Relaxed structures: Ag

Biaxial strain was applied to pure Ag in the (0001) plane. Positive strain is tensile. The atoms and the rest of the lattice relaxed, so that the only stress is the imposed one.

Ag (P63/mmc), -1.5% biaxial strain in the (0001) plane, relaxed in r2SCAN (our DFT code):
{"group": "P6_3/mmc", "cell": {"a": 2.848, "c": 9.7}, "sites": [["Ag", "2a", 0, 0, 0], ["Ag", "2c", "1/3", "2/3", 0.25]]}

Ag (P63/mmc), -1.5% biaxial strain in the (0001) plane, relaxed in LDA (CP2K):
{"group": "P6_3/mmc", "cell": {"a": 2.791, "c": 9.488}, "sites": [["Ag", "2a", 0, 0, 0], ["Ag", "2c", "1/3", "2/3", 0.25]]}

Ag (P63/mmc), -3% biaxial strain in the (0001) plane, relaxed in PBEsol (our DFT code):
{"group": "P6_3/mmc", "cell": {"a": 2.768, "c": 9.662}, "sites": [["Ag", "2a", 0, 0, 0], ["Ag", "2c", "1/3", "2/3", 0.25]]}

Ag (P63/mmc), -3% biaxial strain in the (0001) plane, relaxed in PBE (VASP):
{"group": "P6_3/mmc", "cell": {"a": 2.832, "c": 9.886}, "sites": [["Ag", "2a", 0, 0, 0], ["Ag", "2c", "1/3", "2/3", 0.25]]}

Ag (P63/mmc), -3% biaxial strain in the (0001) plane, relaxed in r2SCAN (our DFT code):
{"group": "P6_3/mmc", "cell": {"a": 2.804, "c": 9.799}, "sites": [["Ag", "2a", 0, 0, 0], ["Ag", "2c", "1/3", "2/3", 0.25]]}

Ag (P63/mmc), -4.5% biaxial strain in the (0001) plane, relaxed in PBEsol (our DFT code):
{"group": "P6_3/mmc", "cell": {"a": 2.725, "c": 9.764}, "sites": [["Ag", "2a", 0, 0, 0], ["Ag", "2c", "1/3", "2/3", 0.25]]}

Ag (P63/mmc), -4.5% biaxial strain in the (0001) plane, relaxed in PBE (VASP):
{"group": "P6_3/mmc", "cell": {"a": 2.788, "c": 9.978}, "sites": [["Ag", "2a", 0, 0, 0], ["Ag", "2c", "1/3", "2/3", 0.25]]}

Ag (P63/mmc), -4.5% biaxial strain in the (0001) plane, relaxed in r2SCAN (our DFT code):
{"group": "P6_3/mmc", "cell": {"a": 2.761, "c": 9.897}, "sites": [["Ag", "2a", 0, 0, 0], ["Ag", "2c", "1/3", "2/3", 0.25]]}

Ag (P63/mmc), -4.5% biaxial strain in the (0001) plane, relaxed in LDA (CP2K):
{"group": "P6_3/mmc", "cell": {"a": 2.706, "c": 9.7}, "sites": [["Ag", "2a", 0, 0, 0], ["Ag", "2c", "1/3", "2/3", 0.25]]}

Ag (P63/mmc), -4.5% biaxial strain in the (0001) plane, other dimensions held, relaxed in PBEsol (our DFT code):
{"group": "P6_3/mmc", "cell": {"a": 2.725, "c": 9.446}, "sites": [["Ag", "2a", 0, 0, 0], ["Ag", "2c", "1/3", "2/3", 0.25]]}

Ag (P63/mmc), -4.5% biaxial strain in the (0001) plane, other dimensions held, relaxed in PBE (VASP):
{"group": "P6_3/mmc", "cell": {"a": 2.788, "c": 9.669}, "sites": [["Ag", "2a", 0, 0, 0], ["Ag", "2c", "1/3", "2/3", 0.25]]}

Ag (P63/mmc), -4.5% biaxial strain in the (0001) plane, other dimensions held, relaxed in r2SCAN (our DFT code):
{"group": "P6_3/mmc", "cell": {"a": 2.761, "c": 9.574}, "sites": [["Ag", "2a", 0, 0, 0], ["Ag", "2c", "1/3", "2/3", 0.25]]}

Ag (P63/mmc), -4.5% biaxial strain in the (0001) plane, other dimensions held, relaxed in LDA (CP2K):
{"group": "P6_3/mmc", "cell": {"a": 2.706, "c": 9.38}, "sites": [["Ag", "2a", 0, 0, 0], ["Ag", "2c", "1/3", "2/3", 0.25]]}
